Crystal record: Sr6Gd2W3O18 (R-3m)

The starting structure is that of Ba6Lu2W3O18 (R-3m), with Lu replaced by Gd, and Ba replaced by Sr.

VASP relaxed the atoms and the lattice in PBE+U, with PBE PAW potentials (O, Sr_sv, Gd, W_sv), a 520 eV cutoff, Gaussian smearing of 0.05 eV, U = 6.2 eV on W d, U = 6 eV on Gd f and 5×5×5 k-points along the computed cell's own vectors. The spins are collinear and spin–orbit coupling is left out, so no moment has an orbital part. An atom's moment is the part within a sphere round it, so the atoms' moments needn't add up to the cell's. In a test, a search of spin orders like the one below ended with antiparallel spins for three in four known antiferromagnets, and with parallel ones for seven in eight ferromagnets.

Computing times, on virtual CPUs of a shared Intel Xeon server
Method | k-points | Work | Runs | Total CPU time
PBE+U (VASP) | 5×5×5 | 1 cell of 29 atoms, relaxed | 3 | 6.4 h
A total includes any relaxation, mostly from another method's geometry, and further runs for band edges, spin states, other properties or references, whose cells and meshes can differ.

A machine-learned potential finds that the relaxed structure, once disturbed, distorts and gains about 43 meV per atom or more. The PBE+U formation energy is against the pure elements, each relaxed by the same method but with no U on W. It includes the fitted corrections of Wang et al. (2021) that the Materials Project uses: −0.687 eV for each O and −4.438 eV for each W. In a test on known compounds, such values lay typically 0.05 eV per atom from measured enthalpies, and over 0.18 in one case of ten. It doesn't show whether the crystal is stable against other compounds.

The crystal is trigonal, R-3m (No. 166, hexagonal axes), with a = 5.879 Å, c = 42.985 Å. These and the sites are of the conventional cell, and the computed one has 29 atoms.

Element | Site | Position | Spin moment in PBE+U (μB)
O | 18h | 0.3130, 0.1565, 0.0258 | −0.01
O | 18h | 0.0317, 0.5158, 0.0861 | −0.01
O | 18h | 0.1699, 0.3398, 0.1378 | 0.00
Sr | 6c | 0, 0, 0.3661 | 0.00
Sr | 6c | 0, 0, 0.1829 | 0.00
Sr | 6c | 0, 0, 0.0937 | 0.00
Gd | 6c | 0, 0, 0.2750 | 6.83
W | 6c | 0, 0, 0.4497 | 0.00
W | 3a | 0, 0, 0 | 0.00

Property | Method and value
Net spin moment of the 29-atom cell | PBE+U gives 14.00 μB
Formation energy | PBE+U gives −3.042 eV/atom
Volume | PBE+U gives 14.79 Å³ per atom

In PBE+U the state given has parallel spins, and a gap at the computed k-points. Its spins started with sizes of 7 μB on Gd and 0.6 μB on W. The crystal was first relaxed from a start with parallel spins, and one other pattern of signs was then tried at that geometry. The first state is the one given. The other had antiparallel spins that cancel, and lay within 1 meV per atom of Gd of it, above or below. So small a difference leaves the true order open. The relaxation kept the symmetry of the atoms and their starting spins. Any distortions of under 0.02 Å were then averaged out.